Y6ZnAg (I4/mmm)

Y6ZnAg was modelled from Y3Zn (P4/mmm) by replacing 50% of the Zn by Ag in an ordered pattern.

Method
We optimised the atoms and lattice with plane-wave r2SCAN in our DFT code, keeping the symmetry. For comparison we relaxed it with the hybrid HSE06 (our DFT code), PBEsol (our DFT code) and the machine-learned potential MACE-MPA-0.

Computing times, on virtual CPUs of a shared AMD EPYC server
Method | k-points | One run
r2SCAN (our DFT code) | 8×8×8 | 80 s on 1 CPU
r2SCAN (VASP) | 8×8×8 | not given
PBEsol (our DFT code) | 8×8×8 | 45 s on 1 CPU
MS-B86bl (VASP) | 8×8×8 | not given
r2SCAN+SOC (our DFT code) | 8×8×8 | 94 s on 2 CPUs
HSE06 (our DFT code) | 7×7×7 | 38 s on 12 CPUs
MACE-MPA-0 | n/a | under 1 s on 1 CPU
One run is the wall time to compute the 8-atom cell from scratch, at fixed geometry with those k-points, plus any analysis of its bands, orbitals and charges, which differs between methods.

HSE06 tends to make a metal's bands too wide and its moments too large, so a GGA is often nearer to measurement. The density of states is a broadened average over interpolated bands, and can be 20% or more from the value at the Fermi level itself.

Properties
Property | r2SCAN | HSE06 | PBEsol | MACE-MPA-0
Formation energy (eV/atom) | −0.151 | −0.147 | −0.149 | −0.149
Volume per atom (Å³) | 28.56 | 29.07 | 26.89 | 28.28
Bulk modulus (GPa) | n/a | 44 | 50 | 44
Density of states within 0.4 eV of E_F (states/eV per atom) | 1.29 | 1.09 | 1.30 | n/a
Shear modulus (GPa) | n/a | 23 | 28 | 23
Debye temperature from elasticity (K) | n/a | 230 | 250 | 230

It has no band gap in r2SCAN, and the states at the Fermi level are mainly Y d. It has none in HSE06 either.

Stability
At 0 K, r2SCAN finds no imaginary vibration at the zone centre. Its r2SCAN energy of mixing from Y3Zn and Y3Ag in the P4/mmm structure is +4 meV/atom.

Structure
The crystal is tetragonal (I4/mmm). Its primitive cell in extended XYZ format, in Å:
8
Lattice="-3.5784 3.5784 0 -3.5784 -3.5784 0 3.5784 0 8.9214" pbc="T T T"
Ag 0 0 4.461
Zn -3.578 0 4.461
Y -3.578 0 8.892
Y -3.578 0 0.029
Y -1.789 -1.789 2.65
Y -1.789 1.789 2.65
Y -1.789 -1.789 6.271
Y -1.789 1.789 6.271